Monoclinic ZrHgS2 from first principles

The starting structure is a calculated one from the Alexandria database (agm003139663).

How was it computed?
The geometry is from PBEsol (our DFT code, 420 eV cutoff) under symmetry constraints. Values from r2SCAN (our DFT code) follow a separate relaxation.

Computing times, on virtual CPUs of a shared AMD EPYC server
Method | k-points | One run
PBEsol (our DFT code) | 9×9×2 | 43 s on 1 CPU
rMGGAC (VASP) | 9×9×2 | not given
r2SCAN (our DFT code) | 9×9×2 | 42 s on 1 CPU
HISS (our DFT code) | 4×4×1 | 45 s on 1 CPU
HSE06 (our DFT code) | 4×4×1 | 37 s on 1 CPU
HSE06 (VASP) | 4×4×1 | not given
One run is the wall time to compute the 8-atom cell from scratch, at fixed geometry with those k-points, plus any analysis of its bands, orbitals and charges, which differs between methods. Semilocal runs correct the energies, forces and stresses of HISS (our DFT code), HSE06 (our DFT code) and HSE06 (VASP) for a coarse k-mesh, and a single run's time leaves them out.

The formation energy's elemental references include the S8 molecule.

Where are the atoms?
The crystal is monoclinic (C2/c). Its primitive cell in POSCAR format:
ZrHgS2
1.0
3.1085 -1.794 0.0304
3.1085 1.794 0.0304
0.1402 0 17.7113
S Zr Hg
4 2 2
Direct
0.6713 0.6712 0.9166
0.3287 0.3288 0.0834
0.3288 0.3287 0.5834
0.6712 0.6713 0.4166
0 0 0.5
0 0 0
0.9583 0.0417 0.75
0.0417 0.9583 0.25

Zr has 6 S at 2.54 to 2.55 Å.

What does the calculation predict?
Property | PBEsol | r2SCAN
Formation energy (eV/atom) | −1.134 | −1.331
Volume per atom (Å³) | 24.69 | 27.02

It has no band gap in PBEsol. It has none in HISS or HSE06 either.

What is known of its stability?
At 0 K, PBEsol finds a vibration that is very soft or unstable. The machine-learned potential MACE-MPA-0 relaxes the crystal into a higher symmetry, or very nearly so.